Relaxed structures: TiSiO4

The amount of N in TiSiO4 was varied, by putting it in place of one O atom (next to 2 Si and 1 Ti) in cells of 36 and 12 atoms. In each cell the atoms and the lattice relaxed.

N substituting for O (next to 2 Si and 1 Ti) in TiSiO4 (P2/c), 4.17% N, spin-polarized, relaxed in PBEsol (Quantum ESPRESSO):
36
Lattice="-2.5835 5.1653 4.5756 -5.1225 -5.1282 -0.0171 2.5911 -5.143 4.5537" pbc="T T T"
O -1.915 -1.841 1.422
O -4.506 -4.543 1.628
O -3.255 -0.604 2.842
O -3.325 -5.826 3.051
O -5.716 -3.199 3.109
O -0.497 -3.21 3.148
Si -4.449 0.643 3.082
Ti -1.848 -1.93 3.343
Ti -1.911 -7.078 3.377
Si -4.493 -4.521 3.425
Si 0.693 -4.517 3.402
Ti -1.911 3.264 3.495
O -3.147 -8.469 3.742
O -3.234 -3.274 3.692
O -0.546 -5.752 3.784
O -3.339 1.745 3.788
O -0.667 -0.52 3.858
N -5.624 -0.429 3.904
O -4.511 -4.527 5.247
O 0.645 -4.543 5.227
O -1.825 -7.01 5.313
O -1.901 -1.796 5.347
O -1.906 3.324 5.357
Si -0.578 -5.769 5.597
Ti -3.238 -3.114 5.604
Ti -3.206 -8.311 5.699
Si -0.641 -0.584 5.699
Ti -3.324 1.799 5.699
Si -5.831 -0.561 5.788
O -1.833 -4.499 5.927
O -4.589 0.628 5.86
O -4.588 -1.84 6.004
O 0.592 -1.85 6.021
O -1.841 0.638 6.168
O -3.138 -3.275 7.528
O -0.642 -0.594 7.568

N substituting for O (next to 2 Si and 1 Ti) in TiSiO4 (P2/c), 12.5% N, spin-polarized, relaxed in PBEsol (Quantum ESPRESSO):
12
Lattice="-2.6001 -0.0247 4.4696 5.1968 0.0327 -0.0032 0.0329 5.2023 -0.0098" pbc="T T T"
O 3.255 0.604 0.733
O 0.663 3.354 0.819
Ti -0.629 1.945 1.112
Si 1.978 4.611 1.1
O 3.177 3.307 1.397
O 0.742 0.655 1.517
O 1.95 4.609 2.938
O -0.597 1.863 3.078
Ti 3.244 3.239 3.334
Si 0.677 0.625 3.355
O 1.898 1.865 3.659
N -0.579 4.584 3.698
